Crystal record: CrMoB4 (Pmmm)

This crystal was built from VB2 (P6/mmm) by replacing 50% of the V by Cr in an ordered pattern, then replacing V by Mo.

Method
Structure relaxed by r2SCAN in our DFT code. Also run on that structure: PBEsol+SOC (VASP). Relaxed separately: PBEsol (our DFT code).

Computing times, on virtual CPUs of a shared AMD EPYC server
Method | k-points | One run
r2SCAN (our DFT code) | 13×13×8 | 1.8 min on 1 CPU
PBEsol (our DFT code) | 13×13×8 | 90 s on 1 CPU
PBEsol+SOC (VASP) | 13×13×8 | not given
MVS (VASP) | 13×13×8 | not given
LAK (VASP) | 13×13×8 | not given
PBEsol+DMFT (w2dynamics) | 16×16×10 | not given
One run is the wall time to compute the 6-atom cell from scratch, at fixed geometry with those k-points, plus any analysis of its bands, orbitals and charges, which differs between methods. DMFT's k-points and times are for primitive cells, which can have fewer atoms, and one run covers its bands and all the iterations of its loop.

r2SCAN tends to overstate a metal's moments. Bulk CrMoB4 was computed with parallel spins. At its relaxed geometry under PBEsol, the lower of two antiparallel starts ends within 15 meV per magnetic atom, so the true order is left open. That test may not hold for r2SCAN, which finds much larger moments.

Structure
The crystal is orthorhombic, Pmmm (No. 47), with a = 3.039 Å, b = 3.134 Å, c = 5.247 Å. Its sites are B 2r (0, 1/2, 0.327), 2t (1/2, 1/2, 0.161); Cr 1a (0, 0, 0); Mo 1d (1/2, 0, 1/2).

Properties
Method | Formation energy (eV/atom) | Spin moment per atom (μB) | Volume per atom (Å³) | Bulk modulus (GPa)
r2SCAN | −0.310 | 0.35 | 8.33 | n/a
PBEsol | −0.351 | 0.21 | 8.09 | 295
PBEsol+SOC | n/a | 0.23 | n/a | n/a

It has no band gap in r2SCAN, and the states at the Fermi level are mainly Mo d, Cr d and B p. The hybrid HSE06 in our DFT code has no result, as its electronic state failed the program's own checks. Dynamical mean-field theory (PBEsol+DMFT in w2dynamics; U = 4.5 eV and J = 0.7 eV on Cr d; U = 3.2 eV and J = 0.53 eV on Mo d) describes the paramagnet at 600 K. Such results depend on U and J. The paramagnet is a metal whose quasiparticles are damped, so its mass enhancement is rough. It has a mass enhancement of 2.4 and unscreened d moments of up to 1.2 μB.

Experiment
A sample of this composition has been made, with a cell that fits P6/mmm (Post et al., 1954).

Stability
At 0 K, r2SCAN finds no imaginary vibration at the zone centre, though the machine-learned potential MACE-MPA-0 finds it unstable, with imaginary vibration in a supercell of 48 atoms (down to 90i cm⁻¹).